Relaxed structures: AlB3N2As2

Hydrostatic pressure was applied to AlB3N2As2. The atoms and the lattice relaxed at each pressure.

AlB3N2As2 (Pmm2), unstable to distortion according to a learned potential, relaxed in LDA (GPAW):
{"group": "Pmm2", "cell": {"a": 3.129, "b": 6.09, "c": 5.446}, "sites": [["Al", "1a", 0, 0, 0.1411], ["As", "1a", 0, 0, 0.7297], ["As", "1b", 0, 0.5, 0.2373], ["B", "1b", 0, 0.5, 0.631], ["B", "1c", 0.5, 0, 0.5369], ["B", "1d", 0.5, 0.5, 0.0189], ["N", "1c", 0.5, 0, 0.2854], ["N", "1d", 0.5, 0.5, 0.7531]]}

AlB3N2As2 (Pmm2), at 2 GPa, relaxed in rev-vdW-DF2 (VASP):
{"group": "Pmm2", "cell": {"a": 3.162, "b": 6.023, "c": 5.484}, "sites": [["Al", "1a", 0, 0, 0.1417], ["As", "1a", 0, 0, 0.7291], ["As", "1b", 0, 0.5, 0.2377], ["B", "1b", 0, 0.5, 0.6314], ["B", "1c", 0.5, 0, 0.5353], ["B", "1d", 0.5, 0.5, 0.0192], ["N", "1c", 0.5, 0, 0.2841], ["N", "1d", 0.5, 0.5, 0.7548]]}

AlB3N2As2 (Pmm2), at 2 GPa, relaxed in LDA (GPAW):
{"group": "Pmm2", "cell": {"a": 3.129, "b": 5.873, "c": 5.432}, "sites": [["Al", "1a", 0, 0, 0.139], ["As", "1a", 0, 0, 0.7265], ["As", "1b", 0, 0.5, 0.2397], ["B", "1b", 0, 0.5, 0.6342], ["B", "1c", 0.5, 0, 0.5339], ["B", "1d", 0.5, 0.5, 0.0211], ["N", "1c", 0.5, 0, 0.2828], ["N", "1d", 0.5, 0.5, 0.7562]]}

AlB3N2As2 (Pmm2), at 4 GPa, relaxed in rev-vdW-DF2 (VASP):
{"group": "Pmm2", "cell": {"a": 3.161, "b": 5.847, "c": 5.469}, "sites": [["Al", "1a", 0, 0, 0.1402], ["As", "1a", 0, 0, 0.7268], ["As", "1b", 0, 0.5, 0.2394], ["B", "1b", 0, 0.5, 0.6338], ["B", "1c", 0.5, 0, 0.5331], ["B", "1d", 0.5, 0.5, 0.0208], ["N", "1c", 0.5, 0, 0.2822], ["N", "1d", 0.5, 0.5, 0.757]]}

AlB3N2As2 (Pmm2), at 4 GPa, relaxed in LDA (GPAW):
{"group": "Pmm2", "cell": {"a": 3.129, "b": 5.716, "c": 5.418}, "sites": [["Al", "1a", 0, 0, 0.1377], ["As", "1a", 0, 0, 0.7245], ["As", "1b", 0, 0.5, 0.2412], ["B", "1b", 0, 0.5, 0.6362], ["B", "1c", 0.5, 0, 0.532], ["B", "1d", 0.5, 0.5, 0.0225], ["N", "1c", 0.5, 0, 0.2811], ["N", "1d", 0.5, 0.5, 0.7582]]}

AlB3N2As2 (Pmm2), at 6 GPa, relaxed in rev-vdW-DF2 (VASP):
{"group": "Pmm2", "cell": {"a": 3.16, "b": 5.712, "c": 5.455}, "sites": [["Al", "1a", 0, 0, 0.1394], ["As", "1a", 0, 0, 0.7254], ["As", "1b", 0, 0.5, 0.2406], ["B", "1b", 0, 0.5, 0.6352], ["B", "1c", 0.5, 0, 0.5317], ["B", "1d", 0.5, 0.5, 0.0218], ["N", "1c", 0.5, 0, 0.2809], ["N", "1d", 0.5, 0.5, 0.7584]]}

AlB3N2As2 (Pmm2), at 6 GPa, relaxed in LDA (GPAW):
{"group": "Pmm2", "cell": {"a": 3.128, "b": 5.594, "c": 5.405}, "sites": [["Al", "1a", 0, 0, 0.1369], ["As", "1a", 0, 0, 0.7232], ["As", "1b", 0, 0.5, 0.2422], ["B", "1b", 0, 0.5, 0.6375], ["B", "1c", 0.5, 0, 0.5307], ["B", "1d", 0.5, 0.5, 0.0234], ["N", "1c", 0.5, 0, 0.28], ["N", "1d", 0.5, 0.5, 0.7594]]}
